Computed properties of PtGe6Se3Te4 (R3m)

PtGe6Se3Te4 was modelled from SnGe6Se3Te4 (R3m; itself made from GeTe by substitution) by replacing Sn by Pt.

How was it computed?
We optimised the atoms and lattice with plane-wave r2SCAN+rVV10 in VASP, keeping the symmetry. For comparison we relaxed it with rev-vdW-DF2 (VASP).

Computing times, on virtual CPUs of a shared Intel Xeon server
Method | k-points | One run
r2SCAN+rVV10 (VASP) | 8×8×8 | 7.6 min on 16 CPUs
rev-vdW-DF2 (VASP) | 8×8×8 | 7.1 min on 16 CPUs
One run is the wall time to compute the 14-atom cell from scratch, at fixed geometry with those k-points, plus any analysis of its bands, orbitals and charges, which differs between methods.

A machine-learned potential finds that this structure, once disturbed, distorts and gains at least 15 meV per atom. The density of states is a broadened average over interpolated bands, and can be 20% or more from the value at the Fermi level itself.

Where are the atoms?
The crystal is trigonal (R3m). Its primitive cell in fractional coordinates:
a, b, c = 4.024, 4.024, 24.512 Å; α, β, γ = 94.71°, 94.71°, 60°
Ge 0.0032 0.0032 0.0097
Ge 0.2853 0.2853 0.8558
Ge 0.5677 0.5677 0.703
Ge 0.8552 0.8552 0.5657
Ge 0.1424 0.1424 0.4271
Ge 0.425 0.425 0.275
Se 0.2168 0.2168 0.6504
Se 0.5042 0.5042 0.5127
Se 0.0733 0.0733 0.2198
Pt 0.7148 0.7148 0.1443
Te 0.931 0.931 0.7931
Te 0.7878 0.7878 0.3635
Te 0.3655 0.3655 0.0965
Te 0.6488 0.6488 0.9463

What does the calculation predict?
Formation energy (eV/atom): r2SCAN+rVV10 gives −0.068, rev-vdW-DF2 gives −0.121
Volume per atom (Å³): r2SCAN+rVV10 gives 24.45, rev-vdW-DF2 gives 24.69
Density of states within 0.4 eV of E_F (states/eV per atom): r2SCAN+rVV10 gives 0.23, rev-vdW-DF2 gives 0.30

It has no band gap in r2SCAN+rVV10, and the states at the Fermi level are mainly Pt d and Te p.